Relaxed structures: MgCdZnTe3

In MgCdZnTe3, one Te atom in 18 (next to 1 Cd and 3 Mg) was replaced by Cl, As or Se. All runs used one cell of 36 atoms, in which the atoms and the lattice relaxed.

Cl substituting for Te (next to 1 Cd and 3 Mg) in MgCdZnTe3 (P63mc), 1 in 18, relaxed in PBEsol (VASP):
{"group": "P31m", "cell": {"a": 7.77, "c": 22.059}, "sites": [["Cd", "1a", 0, 0, 0.9617], ["Cd", "2b", "1/3", "2/3", 0.0031], ["Cd", "3c", 0, 0.3344, 0.4985], ["Cl", "1a", 0, 0, 0.1413], ["Mg", "1a", 0, 0, 0.6712], ["Mg", "2b", "1/3", "2/3", 0.6684], ["Mg", "3c", 0, 0.3181, 0.1724], ["Te", "1a", 0, 0, 0.4533], ["Te", "1a", 0, 0, 0.7997], ["Te", "2b", "1/3", "2/3", 0.1301], ["Te", "2b", "1/3", "2/3", 0.4514], ["Te", "2b", "1/3", "2/3", 0.7956], ["Te", "3c", 0, 0.3308, 0.2978], ["Te", "3c", 0, 0.3319, 0.6258], ["Te", "3c", 0, 0.3485, 0.952], ["Zn", "1a", 0, 0, 0.3342], ["Zn", "2b", "1/3", "2/3", 0.3313], ["Zn", "3c", 0, 0.3393, 0.8298]]}

As substituting for Te (next to 1 Cd and 3 Mg) in MgCdZnTe3 (P63mc), 1 in 18, relaxed in PBEsol (VASP):
{"group": "P31m", "cell": {"a": 7.669, "c": 22.15}, "sites": [["As", "1a", 0, 0, 0.1292], ["Cd", "1a", 0, 0, 0.0148], ["Cd", "2b", "1/3", "2/3", 0], ["Cd", "3c", 0, 0.3337, 0.4991], ["Mg", "1a", 0, 0, 0.6702], ["Mg", "2b", "1/3", "2/3", 0.6716], ["Mg", "3c", 0, 0.3135, 0.1652], ["Te", "1a", 0, 0, 0.45], ["Te", "1a", 0, 0, 0.7961], ["Te", "2b", "1/3", "2/3", 0.1254], ["Te", "2b", "1/3", "2/3", 0.4495], ["Te", "2b", "1/3", "2/3", 0.7977], ["Te", "3c", 0, 0.3245, 0.953], ["Te", "3c", 0, 0.3334, 0.2938], ["Te", "3c", 0, 0.3342, 0.625], ["Zn", "1a", 0, 0, 0.33], ["Zn", "2b", "1/3", "2/3", 0.3296], ["Zn", "3c", 0, 0.3319, 0.8346]]}

Se substituting for Te (next to 1 Cd and 3 Mg) in MgCdZnTe3 (P63mc), 1 in 18, relaxed in PBEsol (VASP):
{"group": "P31m", "cell": {"a": 7.705, "c": 22.002}, "sites": [["Cd", "1a", 0, 0, 0.0051], ["Cd", "2b", "1/3", "2/3", 0.0007], ["Cd", "3c", 0, 0.3353, 0.4981], ["Mg", "1a", 0, 0, 0.6693], ["Mg", "2b", "1/3", "2/3", 0.671], ["Mg", "3c", 0, 0.3141, 0.1664], ["Se", "1a", 0, 0, 0.1262], ["Te", "1a", 0, 0, 0.4519], ["Te", "1a", 0, 0, 0.7967], ["Te", "2b", "1/3", "2/3", 0.1275], ["Te", "2b", "1/3", "2/3", 0.4494], ["Te", "2b", "1/3", "2/3", 0.7983], ["Te", "3c", 0, 0.3305, 0.9542], ["Te", "3c", 0, 0.3307, 0.2938], ["Te", "3c", 0, 0.3345, 0.6254], ["Zn", "1a", 0, 0, 0.3325], ["Zn", "2b", "1/3", "2/3", 0.3292], ["Zn", "3c", 0, 0.3317, 0.8342]]}
